Zr10AlGaSi6 (P-31m)

This crystal was modelled from Zr5AlSn3 (P63/mcm) by replacing 50% of the Al by Ga in an ordered pattern, then replacing Sn by Si.

Method
Structure relaxed by r2SCAN in the program VASP. Relaxed separately: PBEsol (VASP) and the machine-learned potential PET-MAD-S 1.6.

Computing times, on virtual CPUs of a shared server
Method | k-points | One run
r2SCAN (VASP) | 4×4×5 | 3.3 min on 4 CPUs
PBEsol (VASP) | 4×4×5 | 2.9 min on 2 CPUs
LAK (VASP) | 4×4×5 | 12 min on 2 CPUs
PET-MAD-S 1.6 | n/a | under 1 s on 1 CPU
One run is the wall time to compute the 18-atom cell from scratch, at fixed geometry with those k-points, plus any analysis of its bands, orbitals and charges, which differs between methods.

The density of states is a broadened average over interpolated bands, and can be 20% or more from the value at the Fermi level itself.

Structure
data_Zr10AlGaSi6
_symmetry_space_group_name_H-M 'P-31m'
_symmetry_Int_Tables_number 162
_cell_length_a 8.24
_cell_length_b 8.24
_cell_length_c 5.67
_cell_angle_alpha 90
_cell_angle_beta 90
_cell_angle_gamma 120
loop_
_atom_site_label
_atom_site_fract_x
_atom_site_fract_y
_atom_site_fract_z
Ga1 0 0 0.5
Al1 0 0 0
Zr1 0.3333 0.6667 0.5
Zr2 0.3333 0.6667 0
Zr3 0 0.2775 0.2521
Si1 0 0.6167 0.2488

Stability
At 0 K, PET-MAD-S 1.6 finds no imaginary vibration in a supercell of 36 atoms.

Properties
Method | Formation energy (eV/atom) | Volume per atom (Å³) | Bulk modulus (GPa) | Density of states within 0.4 eV of E_F (states/eV per atom)
r2SCAN | −0.769 | 18.52 | n/a | 0.55
PBEsol | −0.801 | 18.05 | n/a | 0.58
PET-MAD-S 1.6 | −0.794 | 18.52 | 120 | n/a

It has no band gap in r2SCAN, and the states at the Fermi level are mainly Zr d.